Relaxed structures: Nb3CN2

Films of Nb3CN2 were cut with (010) or (110) faces. Each has the bulk's composition, and bare surfaces. Indices refer to the conventional cell of the ordered crystal (Cmc21). On the hexagonal axes of the simpler crystal in which C and N aren't told apart, (010) is of the type {10-10} and (110) is of the type {21-30}. The in-plane lattice was held at the bulk's, and all atoms relaxed.

Nb3CN2 (P21), relaxed in r2SCAN+D3(BJ):
{"group": "P2_1", "cell": {"a": 3.003, "b": 5.484, "c": 7.937, "beta": 100.88}, "sites": [["C", "2a", 0.1657, 0.9999, 0.3315], ["N", "2a", 0.1655, 0.4992, 0.331], ["N", "2a", 0.4999, 0.501, 0.9999], ["Nb", "2a", 0.0552, 0.2488, 0.1114], ["Nb", "2a", 0.2789, 0.7453, 0.5568], ["Nb", "2a", 0.3883, 0.2558, 0.7777]]}

The (010) surface of Nb3CN2 (P21), 15.6 Å film, relaxed in r2SCAN:
24
Lattice="5.5039 0 0 0 3.0139 0 0 0 27.6971" pbc="T T F"
Nb 1.35 3.011 6.701
C 5.496 1.504 7.282
N 2.74 1.504 7.386
Nb 4.172 3.011 8.138
Nb 1.371 1.504 9.126
N 2.76 3.011 9.937
N 5.501 3.011 9.929
Nb 4.121 1.504 10.78
Nb 1.407 3.011 11.705
C 2.757 1.504 12.529
N 5.499 1.504 12.526
Nb 4.105 3.011 13.39
Nb 1.353 1.504 14.307
C 0.005 3.011 15.168
N 2.747 3.011 15.171
Nb 4.159 1.504 15.992
Nb 1.369 3.011 16.917
N 0.008 1.504 17.76
N 2.749 1.504 17.768
Nb 4.123 3.011 18.571
Nb 1.42 1.504 19.559
N 5.492 3.011 20.312
C 2.744 3.011 20.415
Nb 4.102 1.504 20.996

The (010) surface of Nb3CN2 (P21), 15.6 Å film, relaxed in PBEsol:
24
Lattice="5.4498 0 0 0 2.9982 0 0 0 27.6971" pbc="T T F"
Nb 1.346 2.995 6.734
C 5.442 1.496 7.319
N 2.719 1.496 7.414
Nb 4.126 2.995 8.172
Nb 1.357 1.496 9.147
N 2.731 2.995 9.962
N 5.445 2.995 9.95
Nb 4.08 1.496 10.797
Nb 1.387 2.995 11.711
C 2.728 1.496 12.536
N 5.444 1.496 12.538
Nb 4.067 2.995 13.399
Nb 1.342 1.496 14.299
C 0.004 2.995 15.161
N 2.719 2.995 15.159
Nb 4.112 1.496 15.987
Nb 1.355 2.995 16.9
N 0.006 1.496 17.735
N 2.72 1.496 17.747
Nb 4.082 2.995 18.55
Nb 1.401 1.496 19.525
N 5.444 2.995 20.283
C 2.717 2.995 20.378
Nb 4.071 1.496 20.963

The (010) surface of Nb3CN2 (P21), 15.6 Å film, relaxed in r2SCAN+D3(BJ):
24
Lattice="5.4841 0 0 0 3.0027 0 0 0 27.6971" pbc="T T F"
Nb 1.346 3 6.712
C 5.475 1.498 7.298
N 2.732 1.498 7.4
Nb 4.156 3 8.156
Nb 1.366 1.498 9.139
N 2.75 3 9.949
N 5.481 3 9.942
Nb 4.106 1.498 10.792
Nb 1.401 3 11.711
C 2.747 1.498 12.533
N 5.48 1.498 12.531
Nb 4.091 3 13.393
Nb 1.349 1.498 14.304
C 0.005 3 15.164
N 2.738 3 15.166
Nb 4.143 1.498 15.986
Nb 1.364 3 16.905
N 0.008 1.498 17.748
N 2.739 1.498 17.755
Nb 4.108 3 18.558
Nb 1.414 1.498 19.541
N 5.474 3 20.297
C 2.733 3 20.399
Nb 4.088 1.498 20.985

The (110) surface of Nb3CN2 (P21), 8.8 Å film, relaxed in r2SCAN:
36
Lattice="5.5039 0 0 0 7.9679 0 0 0 21.5012" pbc="T T F"
Nb 4.076 0.991 6.687
C 2.752 2.497 6.802
N 5.492 2.444 6.965
Nb 1.278 3.94 7.177
Nb 4.233 6.129 7.63
N 0.009 7.687 7.835
N 2.796 7.701 7.784
Nb 1.433 1.335 8.122
Nb 4.079 3.165 8.446
C 0.004 4.836 8.74
N 2.747 4.862 8.684
Nb 1.381 6.519 9.014
Nb 4.127 0.319 9.524
C 2.745 1.983 9.773
N 5.487 1.967 9.813
Nb 1.344 3.678 10.063
Nb 4.16 5.424 10.433
N 2.768 7.118 10.745
N 0.016 7.112 10.757
Nb 1.409 0.838 11.068
Nb 4.096 2.584 11.438
N 2.735 4.296 11.688
C 5.497 4.279 11.728
Nb 1.375 5.944 11.977
Nb 4.133 7.711 12.488
C 2.756 1.427 12.762
N 5.499 1.4 12.817
Nb 1.327 3.097 13.055
Nb 4.185 4.927 13.379
N 0.044 6.529 13.717
N 2.761 6.543 13.666
Nb 1.481 0.134 13.872
Nb 4.03 2.323 14.324
N 2.74 3.819 14.537
C 0 3.766 14.699
Nb 1.324 5.272 14.814

The (110) surface of Nb3CN2 (P21), 8.8 Å film, relaxed in PBEsol:
36
Lattice="5.4498 0 0 0 7.9244 0 0 0 21.5012" pbc="T T F"
Nb 4.058 0.975 6.704
C 2.732 2.492 6.826
N 5.441 2.445 6.968
Nb 1.295 3.945 7.205
Nb 4.158 6.088 7.643
N 0.006 7.654 7.841
N 2.758 7.662 7.799
Nb 1.417 1.338 8.135
Nb 4.046 3.151 8.449
N 2.716 4.83 8.722
C 0.002 4.813 8.756
Nb 1.361 6.494 9.019
Nb 4.087 0.313 9.52
C 2.719 1.972 9.778
N 5.435 1.963 9.813
Nb 1.334 3.661 10.069
Nb 4.112 5.393 10.43
N 2.732 7.079 10.746
N 0.008 7.074 10.756
Nb 1.387 0.835 11.071
Nb 4.059 2.567 11.432
N 2.71 4.265 11.689
C 5.444 4.256 11.723
Nb 1.362 5.916 11.981
Nb 4.086 7.659 12.482
C 2.727 1.415 12.745
N 5.441 1.398 12.779
Nb 1.322 3.077 13.052
Nb 4.142 4.89 13.367
N 0.033 6.491 13.703
N 2.731 6.499 13.661
Nb 1.433 0.14 13.859
Nb 4.02 2.283 14.296
N 2.716 3.783 14.533
C 0.007 3.736 14.675
Nb 1.333 5.253 14.798

The (110) surface of Nb3CN2 (P21), 8.8 Å film, relaxed in r2SCAN+D3(BJ):
36
Lattice="5.4841 0 0 0 7.9376 0 0 0 21.5012" pbc="T T F"
Nb 4.061 0.985 6.685
C 2.743 2.491 6.801
N 5.473 2.437 6.964
Nb 1.272 3.936 7.181
Nb 4.218 6.101 7.628
N 0.009 7.659 7.839
N 2.783 7.671 7.786
Nb 1.428 1.334 8.126
Nb 4.066 3.151 8.447
C 0.005 4.818 8.747
N 2.737 4.845 8.69
Nb 1.375 6.499 9.021
Nb 4.111 0.315 9.522
C 2.735 1.976 9.774
N 5.468 1.961 9.812
Nb 1.34 3.668 10.066
Nb 4.145 5.401 10.432
N 2.758 7.09 10.746
N 0.016 7.086 10.756
Nb 1.403 0.838 11.069
Nb 4.083 2.571 11.435
N 2.726 4.278 11.689
C 5.477 4.262 11.728
Nb 1.369 5.923 11.979
Nb 4.117 7.677 12.48
C 2.747 1.421 12.754
N 5.479 1.393 12.812
Nb 1.324 3.087 13.054
Nb 4.17 4.905 13.375
N 0.041 6.505 13.715
N 2.751 6.517 13.663
Nb 1.476 0.138 13.873
Nb 4.014 2.302 14.321
N 2.731 3.801 14.537
C 0.001 3.747 14.7
Nb 1.319 5.253 14.816
